Monoclinic Ti6Li2ZnSn3 from first principles

This crystal was built from Ti2ZnGa (P4/mmm) by replacing Ga by Sn, then replacing 66.7% of the Zn by Li in an ordered pattern.

Structure relaxed by PBEsol in a DFT program. Relaxed separately: the machine-learned potential PET-OMat-S and r2SCAN.

Computing times, on virtual CPUs of a shared Intel Xeon server
Method | k-points | One run
PBEsol | 7×7×5 | 2.7 min on 1 CPU
r2SCAN | 7×7×5 | 2.6 min on 1 CPU
PET-OMat-S | n/a | under 1 s on 1 CPU
One run is the wall time to compute the 12-atom cell from scratch, at fixed geometry with those k-points, plus any analysis of its bands, orbitals and charges, which differs between methods.

The density of states is a broadened average over interpolated bands, and can be 20% or more from the value at the Fermi level itself.

The crystal is monoclinic (C2/m). Its primitive cell in POSCAR format:
Ti6Li2ZnSn3
1.0
4.0009 -4.0009 0
-3.9952 0.0057 -4.2004
3.9923 3.9923 -4.2032
Ti Li Zn Sn
6 2 1 3
Direct
0.4997 0.5038 0.0042
0.8333 0.1667 0.3333
0.167 0.8296 0.6625
0.0041 0.5038 0.0042
0.3333 0.1667 0.3333
0.6626 0.8296 0.6625
0.9992 0.9985 0.9993
0.6674 0.3348 0.6674
0.3333 0.6667 0.3333
0.8333 0.6667 0.3333
0.1628 0.3256 0.673
0.5039 0.0077 0.9936

At 0 K, PBEsol finds no imaginary vibration at the zone centre.

Property | PBEsol | PET-OMat-S | r2SCAN
Formation energy (eV/atom) | −0.249 | −0.220 | −0.227
Volume per atom (Å³) | 16.77 | 17.41 | 17.29
Bulk modulus (GPa) | 100 | 91 | 97
Density of states within 0.4 eV of E_F (states/eV per atom) | 0.98 | n/a | 0.89
Shear modulus (GPa) | 51 | 50 | 53
Debye temperature from elasticity (K) | 378 | 376 | 387

It has no band gap in PBEsol, and the states at the Fermi level are mainly Ti d.